Relaxed structures: Ca2Ge2Se3Te3

Films of Ca2Ge2Se3Te3 with (010) faces were cut to different thicknesses. Each has the bulk's composition, and bare surfaces. Indices refer to the conventional cell of the ordered crystal (Cm). The in-plane lattice was held at the bulk's, and all atoms relaxed.

The (010) surface of Ca2Ge2Se3Te3 (Cm), 4.8 Å film, relaxed in PBEsol (GPAW):
20
Lattice="7.1835 0.0083 0 -3.1449 15.9487 0 0 0 15.3901" pbc="T T F"
Se 0.493 5.439 5.958
Se 3.827 10.706 6.017
Se 2.268 12.555 5.96
Te 1.477 3.016 6.143
Te 5.534 8.023 6.507
Te 3.444 0.075 6.607
Ca 1.006 10.038 6.576
Ca 3.15 5.852 7.005
Ge 5.97 1.778 7.099
Ge -1.81 14.333 7.169
Ge -0.238 6.359 8.221
Ge 4.398 9.752 8.291
Ca 1.577 13.827 8.385
Ca 2.579 2.063 8.814
Te 1.871 8.049 8.783
Te 7.106 0.049 8.883
Te -0.096 10.991 9.247
Se 5.399 2.731 9.373
Se 3.84 4.581 9.43
Se -1.08 13.413 9.433

The (010) surface of Ca2Ge2Se3Te3 (Cm), 7.2 Å film, relaxed in PBEsol (GPAW):
30
Lattice="7.1835 0.0083 0 -3.1449 15.9487 0 0 0 17.7801" pbc="T T F"
Te -1.103 7.709 5.896
Te 2.547 3.482 6.074
Se 0.234 5.51 6.322
Se 3.718 9.912 6.423
Ge 3.757 12.489 6.428
Te 4.06 1.124 6.524
Ca 0.91 10.14 6.536
Ca 3.172 6.566 6.586
Se 1.379 12.929 6.65
Ge 6.828 1.597 6.837
Se -0.175 3.074 8.89
Ca 3.962 3.083 8.89
Ge -0.142 5.677 8.89
Se 4.62 5.852 8.89
Te 1.414 7.966 8.89
Ge 4.292 8.958 8.89
Te -0.899 10.726 8.89
Se -2.312 12.971 8.89
Ca 0.502 14.506 8.89
Te 3.479 15.656 8.89
Ge 6.828 1.597 10.943
Se 1.379 12.929 11.13
Ca 3.172 6.566 11.194
Ca 0.91 10.14 11.245
Te 4.06 1.124 11.256
Se 3.718 9.912 11.358
Ge 3.757 12.489 11.353
Se 0.234 5.51 11.458
Te 2.547 3.482 11.706
Te -1.103 7.709 11.884

The (010) surface of Ca2Ge2Se3Te3 (Cm), 9.6 Å film, relaxed in PBEsol (GPAW):
40
Lattice="7.1835 0.0083 0 -3.1449 15.9487 0 0 0 20.1702" pbc="T T F"
Se 1.366 6.14 5.501
Te 2.082 2.803 5.789
Ca 1.302 8.936 6.193
Ca 3.927 5.244 6.318
Te 5.496 7.942 6.345
Se 3.673 10.676 6.254
Te 3.562 0.497 6.378
Se 2.691 12.887 6.438
Ge -2.339 14.284 6.647
Ge 5.605 2.143 7.093
Ge 0.1 6.084 7.631
Ge 4.437 9.48 8.396
Te -0.277 10.904 8.421
Te 6.932 0.158 8.472
Ca 1.27 14.171 8.666
Ca 2.245 2.177 8.846
Se -1.467 13.24 8.784
Te 1.631 7.932 9.021
Se 3.54 4.963 9.051
Se 4.94 2.972 9.438
Se 3.367 10.946 10.732
Se 1.968 12.937 11.119
Te 0.059 15.906 11.149
Ca 0.672 10.151 11.324
Se 0.105 5.265 11.386
Ca 2.842 6.197 11.505
Te 1.295 2.929 11.749
Te 5.36 8.132 11.699
Ge 6.009 1.505 11.774
Ge -1.472 14.058 12.539
Ge 4.033 10.117 13.077
Ge -0.767 6.309 13.523
Se 4.263 4.912 13.732
Te 1.989 8.471 13.792
Te 3.923 15.916 13.825
Se 5.246 2.702 13.917
Ca 2.354 13.218 13.852
Ca 2.874 0.962 13.977
Te 0.51 10.777 14.381
Se -0.206 14.114 14.669
